Relaxed structures: Se

A uniaxial stress strained pure Se along [11-20]. Positive strain is tensile. The atoms and the rest of the lattice relaxed, so that the only stress is the imposed one.

Se (P3221), -0.8% uniaxial strain along [11-20], relaxed in PBE+D3(BJ) (VASP):
{"group": "C2", "cell": {"a": 7.046, "b": 4.027, "c": 5.144, "beta": 90.2}, "sites": [["Se", "2a", 0, 0.7503, 0], ["Se", "4c", 0.124, 0.1248, 0.6667]]}

Se (P3221), +0.8% uniaxial strain along [11-20], relaxed in PBE+D3(BJ) (VASP):
{"group": "C2", "cell": {"a": 7.017, "b": 4.092, "c": 5.127, "beta": 90.2}, "sites": [["Se", "2a", 0, 0.2468, 0], ["Se", "4c", 0.1242, 0.8766, 0.3334]]}

Se (P3221), +1.6% uniaxial strain along [11-20], relaxed in PBE+D3(BJ) (VASP):
{"group": "C2", "cell": {"a": 7.002, "b": 4.125, "c": 5.119, "beta": 90.39}, "sites": [["Se", "2a", 0, 0.2454, 0], ["Se", "4c", 0.1242, 0.8773, 0.3335]]}

Se (P3221), +1.6% uniaxial strain along [11-20], other dimensions held, relaxed in PBE+D3(BJ) (VASP):
{"group": "C2", "cell": {"a": 7.032, "b": 4.125, "c": 5.135, "beta": 90.0}, "sites": [["Se", "2b", 0, 0.7562, 0.5], ["Se", "4c", 0.1237, 0.1219, 0.1671]]}
